Rb5Fe2VO6 (I-42d)

The starting structure is that of Rb5Fe3O6 (I-42d), with the Fe on one of its sites replaced by V.

Method
VASP relaxed the atoms and the lattice in PBE+U, with PBE PAW potentials (O, V_pv, Fe_pv, Rb_sv), a 520 eV cutoff, Gaussian smearing of 0.05 eV, U = 3.25 eV on V d, U = 5.3 eV on Fe d and 4×4×4 k-points along the computed cell's own vectors. r2SCAN was run once at that geometry, with no U, from the same starting spins. The spins are collinear and spin–orbit coupling is left out, so no moment has an orbital part. An atom's moment is the part within a sphere round it, so the atoms' moments needn't add up to the cell's. In a test, such moments on V to Ni lay typically 0.2 to 0.4 μB from measured ordered moments. In a test, a search of spin orders like the one below ended with antiparallel spins for three in four known antiferromagnets, and with parallel ones for seven in eight ferromagnets.

Computing times, on virtual CPUs of a shared Intel Xeon server
Method | k-points | Work | Runs | Total CPU time
PBE+U (VASP) | 4×4×4 | 1 cell of 28 atoms, relaxed | 7 | 10 h
r2SCAN (VASP) | 4×4×4 | 1 cell of 28 atoms, fixed geometry | 1 | 2.5 h
A total includes any relaxation, mostly from another method's geometry, and further runs for band edges, spin states, other properties or references, whose cells and meshes can differ.

The PBE+U formation energy is against the pure elements, each relaxed by the same method but with no U on V or Fe. It includes the fitted corrections of Wang et al. (2021) that the Materials Project uses: −0.687 eV for each O, −1.700 eV for each V and −2.256 eV for each Fe. In a test on known compounds, such values lay typically 0.05 eV per atom from measured enthalpies, and over 0.18 in one case of ten. It doesn't show whether the crystal is stable against other compounds.

Results
Net spin moment of the 28-atom cell: PBE+U gives 12.00 μB, r2SCAN gives 12.00 μB
Formation energy: PBE+U gives −1.667 eV/atom
Volume: PBE+U gives 21.08 Å³ per atom

In PBE+U the state given has antiparallel spins that don't cancel, and a gap at the computed k-points. Its spins started with sizes of 3 μB on V and 5 μB on Fe. The crystal was first relaxed from a start with parallel spins, and two other patterns of signs were then tried at that geometry. The lower lay 28 meV per atom of Fe or V below the first state, so it was relaxed in its turn and is the one given. The first had parallel spins, with a net moment of 20.00 μB for this cell. An order that wasn't tried may lie lower. The relaxation kept the symmetry of the atoms and their starting spins. Any distortions of under 0.02 Å were then averaged out.

Structure
The crystal is tetragonal, I-42d (No. 122), with a = 8.858 Å, c = 15.044 Å. These and the sites are of the conventional cell, and the computed one has 28 atoms.

Element | Site | Position | Spin moment in PBE+U (μB) | Spin moment in r2SCAN (μB)
O | 16e | 0.0762, 0.1590, 0.4245 | 0.06 | 0.10
O | 8d | 0.0288, 3/4, 0.1250 | 0.09 | 0.17
V | 4b | 0, 0, 1/2 | −1.75 | −1.58
Fe | 8d | 1/4, 0.2588, 0.3750 | 3.65 | 3.47
Rb | 4a | 0, 0, 0 | 0.00 | −0.01
Rb | 8c | 0, 0, 0.2444 | 0.00 | −0.01
Rb | 8d | 0.2772, 1/4, 0.1250 | 0.00 | 0.00